Relaxed structures: Cd3ZnTe2Se2

The Se and Te atoms of Cd3ZnTe2Se2 were arranged in different patterns on the sites that they share. All patterns used one cell of 16 atoms with 8 of these sites, and the atoms and the lattice relaxed.

Cd3ZnTe2Se2 (P1), relaxed in PBEsol (VASP):
16
Lattice="-3.0944 -3.0646 -6.1443 -3.094 -3.1176 6.1707 -6.1892 6.1829 -0.0267" pbc="T T T"
Cd -9.304 0.145 -3.079
Cd -6.209 2.973 -3.092
Te -4.557 -1.621 -1.469
Se -7.81 1.629 -1.474
Zn -9.137 -3.091 0.013
Cd -6.317 0.001 0
Cd -0.128 0.001 0
Zn -9.138 3.092 -0.013
Se -7.81 4.555 1.446
Se -7.81 -1.628 1.472
Te -10.745 1.622 1.468
Te -4.556 1.622 1.468
Cd -6.209 -2.973 3.092
Cd -3.114 -0.145 3.079
Se -4.715 -1.489 4.697
Te -7.651 1.444 4.676

Cd3ZnTe2Se2 (Fmm2), P1 order with 67% unlike pairs, relaxed in PBEsol (VASP):
{"group": "Fmm2", "cell": {"a": 8.729, "b": 8.795, "c": 12.298}, "sites": [["Cd", "4a", 0, 0, 0.9937], ["Cd", "8b", 0.25, 0.25, 0.2592], ["Se", "8d", 0.2373, 0, 0.3801], ["Te", "8c", 0, 0.2367, 0.619], ["Zn", "4a", 0, 0, 0.4896]]}

Cd3ZnTe2Se2 (Pm), P1 order with 58% unlike pairs, relaxed in PBEsol (VASP):
{"group": "Pm", "cell": {"a": 7.536, "b": 8.749, "c": 7.579, "beta": 109.26}, "sites": [["Cd", "1a", 0.5126, 0, 0.5056], ["Cd", "1b", 0.0076, 0.5, 0.0163], ["Cd", "2c", 0.5119, 0.2412, 0.012], ["Cd", "2c", 0.9912, 0.2622, 0.4913], ["Se", "1a", 0.6397, 0, 0.8797], ["Se", "1b", 0.1466, 0.5, 0.3835], ["Se", "2c", 0.6181, 0.2631, 0.3815], ["Te", "1a", 0.1163, 0, 0.3572], ["Te", "1b", 0.6168, 0.5, 0.8549], ["Te", "2c", 0.1208, 0.2375, 0.8787], ["Zn", "1a", 0.9812, 0, 0.9922], ["Zn", "1b", 0.4953, 0.5, 0.4836]]}

Cd3ZnTe2Se2 (Cm), P1 order with 50% unlike pairs, relaxed in PBEsol (VASP):
{"group": "Cm", "cell": {"a": 12.295, "b": 8.752, "c": 8.759, "beta": 90.02}, "sites": [["Cd", "2a", 0.0088, 0, 0.0083], ["Cd", "2a", 0.4905, 0, 0.4894], ["Cd", "4b", 0.2408, 0.2514, 0.7631], ["Cd", "4b", 0.2588, 0.251, 0.2392], ["Se", "2a", 0.3801, 0, 0.2298], ["Se", "2a", 0.3815, 0.5, 0.2534], ["Se", "4b", 0.1187, 0.2642, 0.0096], ["Te", "2a", 0.3799, 0, 0.7699], ["Te", "2a", 0.3814, 0.5, 0.742], ["Te", "4b", 0.1205, 0.2388, 0.4928], ["Zn", "2a", 0.0071, 0.5, 0.0126], ["Zn", "2a", 0.4929, 0.5, 0.4849]]}
